Relaxed structures from a DFT study of Mo on Ga's site in GaAs (F-43m)

They can include metastable forms, forms that only their symmetry keeps from distorting, and reference structures, such as a clean host or a free molecule. Many lattices were held, and may come from another functional.

A supercell with the defect (32 As, 31 Ga and 1 Mo atoms, charge -1), relaxed in r2SCAN:
64
Lattice="0 11.3437 0 -11.3437 0 0 0 0 11.3437" pbc="T T T"
Mo 0 0 0
Ga -8.508 2.833 0.014
Ga -5.671 5.671 0
Ga 0 5.67 0
Ga -2.834 8.508 0.015
Ga -5.671 11.342 0
As -9.941 1.401 1.403
As -4.253 1.417 1.419
As -7.084 4.258 1.42
As -1.418 4.252 1.419
As -9.925 7.089 1.419
As -4.259 7.083 1.42
As -7.09 9.924 1.419
As -1.401 9.941 1.402
Ga -8.509 0.013 2.835
Ga -11.329 2.833 2.835
Ga -5.669 2.832 2.833
Ga -8.511 5.673 2.833
Ga -2.833 5.668 2.833
Ga -5.674 8.51 2.833
Ga -0.014 8.508 2.834
Ga -2.834 11.327 2.835
As -7.084 1.419 4.259
As -1.419 1.417 4.253
As -9.924 4.258 4.26
As -4.253 4.252 4.253
As -7.09 7.089 4.253
As -1.419 7.084 4.259
As -9.925 9.924 4.253
As -4.259 9.923 4.26
Ga -5.672 -0.001 5.672
Ga -8.511 2.832 5.675
Ga -2.832 2.832 5.669
Ga -5.671 5.671 5.672
Ga 0 5.671 5.672
Ga -8.51 8.51 5.669
Ga -2.832 8.51 5.675
Ga 0 11.342 5.672
As -9.924 1.417 7.091
As -4.259 1.419 7.085
As -7.09 4.252 7.091
As -1.419 4.258 7.084
As -9.924 7.083 7.085
As -4.253 7.089 7.091
As -7.084 9.923 7.084
As -1.418 9.924 7.091
Ga -2.834 0.013 8.509
Ga -5.674 2.832 8.511
Ga -0.014 2.834 8.509
Ga -8.511 5.668 8.511
Ga -2.832 5.673 8.511
Ga -11.329 8.508 8.51
Ga -5.669 8.51 8.511
Ga -8.509 11.328 8.51
As -7.09 1.417 9.925
As -1.402 1.402 9.941
As -9.924 4.252 9.925
As -4.259 4.258 9.924
As -7.084 7.084 9.924
As -1.418 7.089 9.925
As -9.942 9.941 9.942
As -4.253 9.924 9.925
Ga -2.835 2.834 11.33
Ga -8.509 8.508 11.33

A supercell with the defect (108 As, 107 Ga and 1 Mo atoms, charge -1), relaxed in r2SCAN:
216
Lattice="0 17.0155 0 -17.0155 0 0 0 0 17.0155" pbc="T T T"
Ga -11.352 0 0
Ga -5.662 0.001 -0.001
Mo -0.002 -0.002 0.002
Ga -14.18 2.836 0.015
Ga -8.508 2.835 0
Ga -11.34 5.676 0.001
Ga -5.675 5.675 -0.001
Ga 0 5.663 0
Ga -14.18 8.508 0
Ga -8.507 8.508 -0.001
Ga -2.835 8.508 0
Ga -11.34 11.341 -0.001
Ga -5.676 11.34 0.001
Ga 0.001 11.353 -0.001
Ga -8.507 14.18 0
Ga -2.836 14.18 0.014
As -15.614 1.402 1.398
As -9.927 1.417 1.418
As -4.251 1.42 1.419
As -12.753 4.262 1.42
As -7.09 4.254 1.419
As -1.42 4.252 1.42
As -15.598 7.088 1.418
As -9.923 7.093 1.419
As -4.254 7.09 1.419
As -12.761 9.926 1.419
As -7.093 9.923 1.419
As -1.417 9.927 1.417
As -15.595 12.764 1.419
As -9.926 12.761 1.419
As -4.262 12.753 1.419
As -12.763 15.596 1.42
As -7.088 15.599 1.417
As -1.407 15.608 1.407
Ga -14.181 0.017 2.832
Ga -8.507 0 2.835
Ga -16.999 2.834 2.832
Ga -11.344 2.836 2.837
Ga -5.667 2.831 2.831
Ga -14.179 5.671 2.837
Ga -8.507 5.672 2.835
Ga -2.831 5.667 2.831
Ga -11.344 8.508 2.835
Ga -5.671 8.507 2.835
Ga 0 8.508 2.835
Ga -14.184 11.349 2.831
Ga -8.508 11.344 2.835
Ga -2.836 11.345 2.836
Ga -11.348 14.184 2.831
Ga -5.671 14.179 2.836
Ga -0.014 14.18 2.836
Ga -2.836 17.002 2.836
As -12.755 1.418 4.262
As -7.09 1.419 4.254
As -1.419 1.42 4.251
As -15.598 4.261 4.262
As -9.925 4.255 4.255
As -4.253 4.252 4.253
As -12.761 7.091 4.255
As -7.09 7.089 4.254
As -1.419 7.09 4.254
As -15.597 9.926 4.254
As -9.926 9.926 4.254
As -4.255 9.925 4.255
As -12.763 12.763 4.253
As -7.091 12.761 4.255
As -1.419 12.753 4.262
As -15.595 15.596 4.251
As -9.926 15.596 4.254
As -4.262 15.597 4.262
Ga -11.34 0.001 5.675
Ga -5.676 -0.001 5.676
Ga 0.001 0.001 5.662
Ga -14.179 2.837 5.672
Ga -8.507 2.835 5.671
Ga -2.831 2.831 5.667
Ga -11.344 5.672 5.672
Ga -5.669 5.669 5.669
Ga 0.001 5.675 5.675
Ga -14.18 8.509 5.671
Ga -8.508 8.508 5.671
Ga -2.835 8.507 5.671
Ga -11.346 11.346 5.669
Ga -5.671 11.344 5.671
Ga -0.001 11.34 5.676
Ga -14.184 14.184 5.667
Ga -8.508 14.18 5.671
Ga -2.836 14.179 5.671
As -15.599 1.417 7.089
As -9.924 1.419 7.092
As -4.254 1.419 7.09
As -12.761 4.255 7.092
As -7.09 4.254 7.09
As -1.419 4.254 7.09
As -15.597 7.092 7.092
As -9.926 7.09 7.09
As -4.254 7.089 7.09
As -12.761 9.926 7.09
As -7.09 9.926 7.09
As -1.419 9.923 7.093
As -15.597 12.761 7.09
As -9.926 12.761 7.09
As -4.255 12.761 7.091
As -12.761 15.596 7.09
As -7.093 15.596 7.093
As -1.417 15.599 7.088
Ga -14.18 0 8.508
Ga -8.507 0.001 8.507
Ga -2.835 0 8.507
Ga -11.344 2.835 8.509
Ga -5.671 2.835 8.507
Ga 0 2.835 8.508
Ga -14.18 5.671 8.509
Ga -8.508 5.671 8.508
Ga -2.835 5.672 8.507
Ga -11.344 8.508 8.508
Ga -5.671 8.508 8.508
Ga 0.001 8.508 8.507
Ga -14.18 11.344 8.507
Ga -8.508 11.344 8.508
Ga -2.835 11.344 8.508
Ga -11.344 14.18 8.507
Ga -5.671 14.18 8.508
Ga 0 14.18 8.507
As -12.762 1.418 9.926
As -7.092 1.419 9.924
As -1.418 1.417 9.927
As -15.597 4.254 9.926
As -9.927 4.254 9.927
As -4.255 4.255 9.925
As -12.762 7.089 9.927
As -7.09 7.09 9.926
As -1.419 7.093 9.923
As -15.597 9.923 9.924
As -9.926 9.925 9.926
As -4.254 9.926 9.926
As -12.761 12.76 9.925
As -7.09 12.761 9.926
As -1.419 12.761 9.926
As -15.598 15.598 9.927
As -9.923 15.597 9.923
As -4.254 15.596 9.926
Ga -11.34 -0.001 11.34
Ga -5.675 0.001 11.34
Ga -14.184 2.831 11.348
Ga -8.509 2.835 11.344
Ga -2.837 2.836 11.344
Ga -11.346 5.669 11.346
Ga -5.672 5.672 11.344
Ga -0.001 5.676 11.34
Ga -14.18 8.507 11.344
Ga -8.508 8.508 11.344
Ga -2.835 8.508 11.344
Ga -11.344 11.344 11.344
Ga -5.669 11.346 11.346
Ga 0.001 11.341 11.34
Ga -14.179 14.178 11.344
Ga -8.507 14.18 11.344
Ga -2.831 14.184 11.348
Ga 0 0 11.352
As -15.596 1.419 12.763
As -9.926 1.418 12.762
As -4.262 1.418 12.755
As -12.764 4.252 12.764
As -7.092 4.255 12.761
As -1.42 4.262 12.753
As -15.597 7.09 12.762
As -9.927 7.089 12.762
As -4.255 7.091 12.761
As -12.761 9.924 12.761
As -7.09 9.926 12.761
As -1.419 9.925 12.761
As -15.598 12.753 12.755
As -9.925 12.76 12.761
As -4.253 12.763 12.763
As -12.753 15.596 12.753
As -7.09 15.596 12.761
As -1.42 15.596 12.763
Ga -8.508 0 14.18
Ga -2.832 0.017 14.181
Ga -11.348 2.831 14.184
Ga -5.672 2.837 14.179
Ga -0.015 2.836 14.18
Ga -14.184 5.668 14.184
Ga -8.509 5.671 14.18
Ga -2.837 5.671 14.179
Ga -11.344 8.507 14.18
Ga -5.671 8.509 14.18
Ga 0 8.508 14.18
Ga -14.179 11.343 14.179
Ga -8.507 11.344 14.18
Ga -2.831 11.349 14.184
Ga -16.999 14.184 14.181
Ga -11.344 14.178 14.179
Ga -5.667 14.184 14.184
Ga -14.18 17 14.18
As -12.763 1.419 15.596
As -7.089 1.417 15.599
As -1.398 1.402 15.614
As -15.596 4.252 15.596
As -9.926 4.254 15.597
As -4.262 4.261 15.598
As -12.762 7.09 15.597
As -7.092 7.092 15.597
As -1.418 7.088 15.598
As -15.599 9.926 15.599
As -9.924 9.923 15.597
As -4.254 9.926 15.597
As -12.755 12.753 15.598
As -7.09 12.761 15.597
As -1.419 12.764 15.595
As -15.614 15.618 15.614
As -9.927 15.598 15.598
As -4.251 15.596 15.595
Ga -2.832 2.834 16.999
Ga -14.181 14.184 16.999

A supercell with the defect (32 As, 31 Ga and 1 Mo atoms, charge -1), relaxed in HSE06 with r2SCAN's correction to the forces for the k-mesh:
64
Lattice="0 11.3332 0 -11.3332 0 0 0 0 11.3332" pbc="T T T"
Ga -5.667 -0.001 0.001
Ga -8.501 2.832 0.017
Ga -5.666 5.667 0
Ga -0.001 5.666 0.001
Ga -2.83 8.502 0.019
As -9.926 1.408 1.408
As -4.247 1.416 1.418
As -1.417 4.248 1.417
As -7.076 4.257 1.416
As -9.917 7.085 1.418
As -4.255 7.078 1.417
As -7.085 9.916 1.417
As -1.401 9.932 1.401
Ga -8.502 0.014 2.834
Ga -11.319 2.831 2.834
Ga -5.664 2.83 2.83
Ga -8.503 5.669 2.83
Ga -2.831 5.664 2.831
Ga -5.67 8.503 2.831
Ga -0.019 8.502 2.831
Ga -2.831 11.313 2.831
As -1.418 1.416 4.248
As -4.249 4.249 4.249
As -7.084 7.084 4.249
As -9.917 9.915 4.248
As -7.077 1.419 4.255
As -9.914 4.256 4.255
As -1.417 7.078 4.255
As -4.255 9.916 4.255
Ga -5.666 0 5.666
Ga -0.001 -0.001 5.667
Ga -8.504 2.829 5.67
Ga -2.83 2.83 5.664
Ga -5.667 5.666 5.667
Ga 0 5.667 5.666
Ga -8.503 8.503 5.664
Ga -2.831 8.503 5.67
As -9.916 1.417 7.086
As -4.255 1.419 7.077
As -7.084 4.249 7.084
As -1.416 4.257 7.076
As -9.914 7.078 7.077
As -4.249 7.084 7.084
As -7.076 9.917 7.076
As -1.417 9.916 7.085
Ga -2.834 0.014 8.502
Ga -5.67 2.829 8.504
Ga -0.017 2.832 8.501
Ga -8.504 5.663 8.504
Ga -2.83 5.669 8.503
Ga -11.319 8.499 8.502
Ga -5.664 8.504 8.503
Ga -8.502 11.315 8.502
As -7.086 1.416 9.916
As -1.408 1.408 9.926
As -9.916 4.247 9.916
As -4.255 4.256 9.914
As -7.077 7.078 9.914
As -1.418 7.085 9.917
As -9.926 9.926 9.926
As -4.247 9.915 9.917
Mo -11.331 0.003 11.331
Ga -2.834 2.831 11.319
Ga -8.502 8.499 11.319

A supercell with the defect (32 As, 31 Ga and 1 Mo atoms, charge -1), relaxed in PBEsol with r2SCAN's correction to the forces for the k-mesh:
64
Lattice="0 11.3667 0 -11.3667 0 0 0 0 11.3667" pbc="T T T"
Ga -5.684 0 0
Mo 0 0 0
Ga -8.529 2.837 0.012
Ga -5.684 5.683 0
Ga 0 5.683 0
Ga -2.838 8.528 0.012
As -9.976 1.391 1.39
As -4.261 1.422 1.421
As -7.1 4.266 1.422
As -1.421 4.262 1.421
As -9.945 7.105 1.421
As -4.266 7.101 1.422
As -7.104 9.946 1.421
As -1.39 9.977 1.39
Ga -8.529 0.012 2.838
Ga -11.355 2.837 2.838
Ga -5.681 2.838 2.839
Ga -8.529 5.686 2.839
Ga -2.839 5.68 2.839
Ga -5.687 8.528 2.839
Ga -0.012 8.528 2.838
Ga -2.838 11.354 2.838
As -7.1 1.423 4.266
As -1.421 1.422 4.262
As -9.944 4.266 4.266
As -4.261 4.262 4.261
As -7.105 7.105 4.261
As -1.422 7.101 4.266
As -9.945 9.946 4.262
As -4.266 9.945 4.266
Ga -5.684 0 5.684
Ga 0 0 5.684
Ga -8.529 2.838 5.687
Ga -2.839 2.838 5.681
Ga -5.684 5.683 5.684
Ga 0 5.683 5.684
Ga -8.529 8.528 5.681
Ga -2.839 8.528 5.687
As -9.945 1.422 7.104
As -4.266 1.423 7.1
As -7.105 4.262 7.105
As -1.422 4.266 7.1
As -9.944 7.101 7.1
As -4.261 7.105 7.105
As -7.1 9.945 7.1
As -1.421 9.946 7.104
Ga -2.838 0.012 8.529
Ga -5.687 2.838 8.528
Ga -0.012 2.837 8.529
Ga -8.529 5.68 8.528
Ga -2.839 5.686 8.528
Ga -11.355 8.528 8.529
Ga -5.681 8.528 8.528
Ga -8.529 11.354 8.529
As -7.104 1.422 9.945
As -9.945 4.262 9.945
As -4.266 4.266 9.944
As -7.1 7.101 9.944
As -1.421 7.105 9.945
As -4.261 9.946 9.945
As -1.39 1.391 9.976
As -9.976 9.977 9.976
Ga -2.838 2.837 11.355
Ga -8.529 8.528 11.355
